Orthorhombic Nb4Co2Ag from first principles

Nb4Co2Ag was built from Nb4Cu3 (P6/mmm) by replacing Cu by Au, then replacing Au by Co, then replacing 33.3% of the Co by Ag in an ordered pattern.

Structure relaxed by r2SCAN in our DFT code. Relaxed separately: the hybrid HSE06 (our DFT code) and PBEsol (our DFT code).

Computing times, on virtual CPUs of a shared AMD EPYC server
Method | k-points | One run
r2SCAN (our DFT code) | 10×10×8 | 1.9 min on 1 CPU
r2SCAN (GPAW) | 10×10×8 | not given
PBEsol (our DFT code) | 10×10×8 | 72 s on 1 CPU
r2SCAN+rVV10 (our DFT code) | 10×10×8 | 51 s on 1 CPU
HSE06 (our DFT code) | 8×8×7 | 42 s on 8 CPUs
One run is the wall time to compute the 7-atom cell from scratch, at fixed geometry with those k-points, plus any analysis of its bands, orbitals and charges, which differs between methods.

The properties listed below are for a state with no moment on Co. HSE06 tends to make a metal's bands too wide and its moments too large, so a GGA is often nearer to measurement. The density of states is a broadened average over interpolated bands, and can be 20% or more from the value at the Fermi level itself.

Property | r2SCAN | HSE06 | PBEsol
Formation energy (eV/atom) | 0.147 | 0.312 | 0.048
Volume per atom (Å³) | 15.45 | 15.32 | 15.13
Bulk modulus (GPa) | n/a | 203 | 210
Density of states within 0.4 eV of E_F (states/eV per atom) | 0.96 | 0.62 | 1.04
Shear modulus (GPa) | n/a | 104 | 100
Debye temperature from elasticity (K) | n/a | 449 | 438

It has no band gap in r2SCAN, and the states at the Fermi level are mainly Nb d and Co d. It has none in HSE06 either.

At 0 K, PBEsol finds no imaginary vibration at the zone centre. In r2SCAN it is unstable against its elements.

The crystal is orthorhombic (Cmmm). Its primitive cell in JSON:
{"lattice_angstrom": [[5.0361, 0.0, 0.0], [-2.5181, 4.3214, 0.0], [0.0, 0.0, 4.9688]], "species": ["Ag", "Co", "Co", "Nb", "Nb", "Nb", "Nb"], "fractional": [[0.5, 0.0, 0.5], [0.5, 0.5, 0.5], [0.0, 0.5, 0.5], [0.327, 0.654, 0.0], [0.673, 0.346, 0.0], [0.0, 0.0, 0.2439], [0.0, 0.0, 0.7561]]}